Mg3Hf2TiIr3Ga3 (Imm2)

Mg3Hf2TiIr3Ga3 was built from MgTiIrGa (F-43m) by replacing 66.7% of the Ti by Hf in an ordered pattern.

Structure relaxed by HSE06 in a DFT program. Relaxed separately: r2SCAN and the machine-learned potential MACE-MPA-0+D3(BJ).

Computing times, on virtual CPUs of a shared AMD EPYC server
Method | k-points | One run
HSE06 | 4×4×4 | 2.1 min on 2 CPUs
r2SCAN | 6×6×6 | 2.2 min on 1 CPU
MACE-MPA-0+D3(BJ) | n/a | under 1 s on 1 CPU
PBEsol+DMFT (w2dynamics) | 8×8×8 | not given
One run is the wall time to compute the 12-atom cell from scratch, at fixed geometry with those k-points, plus any analysis of its bands, orbitals and charges, which differs between methods. Semilocal runs correct the energies, forces and stresses of HSE06 for a coarse k-mesh, and a single run's time leaves them out. DMFT's k-points and times are for primitive cells, which can have fewer atoms, and one run covers its bands and all the iterations of its loop.

Spin-orbit coupling is left out of the properties listed below, though the crystal holds Ir. The HSE06 k-mesh is coarse, which can put its gap about 0.05 eV off.

data_Mg3Hf2TiIr3Ga3
_symmetry_space_group_name_H-M 'Imm2'
_symmetry_Int_Tables_number 44
_cell_length_a 4.462
_cell_length_b 13.372
_cell_length_c 6.33
_cell_angle_alpha 90
_cell_angle_beta 90
_cell_angle_gamma 90
loop_
_atom_site_label
_atom_site_fract_x
_atom_site_fract_y
_atom_site_fract_z
Mg1 0 0 0.9787
Mg2 0 0.3401 0.0112
Ti1 0 0.5 0.2534
Hf1 0 0.165 0.2491
Ga1 0 0.1714 0.7511
Ga2 0.5 0 0.2466
Ir1 0 0.3371 0.4935
Ir2 0 0 0.5114

At 0 K, HSE06 finds no imaginary vibration at the zone centre.

Band gap (eV): HSE06 gives 1.52, r2SCAN gives 1.25
Formation energy (eV/atom): HSE06 gives −0.676, r2SCAN gives −0.617, MACE-MPA-0+D3(BJ) gives −0.561
Volume per atom (Å³): HSE06 gives 15.74, r2SCAN gives 15.76, MACE-MPA-0+D3(BJ) gives 15.54
Bulk modulus (GPa): MACE-MPA-0+D3(BJ) gives 182
Shear modulus (GPa): MACE-MPA-0+D3(BJ) gives 51
Debye temperature from elasticity (K): MACE-MPA-0+D3(BJ) gives 285

In HSE06 the gap is indirect. Dynamical mean-field theory (PBEsol+DMFT in w2dynamics; U = 3.7 eV and J = 0.57 eV on Ti d) describes the paramagnet at 600 K. Such results depend on U and J, and a gap is typically 0.6 eV off. The paramagnet is an insulator, whose states are 20% Ti d just below the gap and 35% just above. It has a gap of about 1.1 eV and no large unscreened d moment.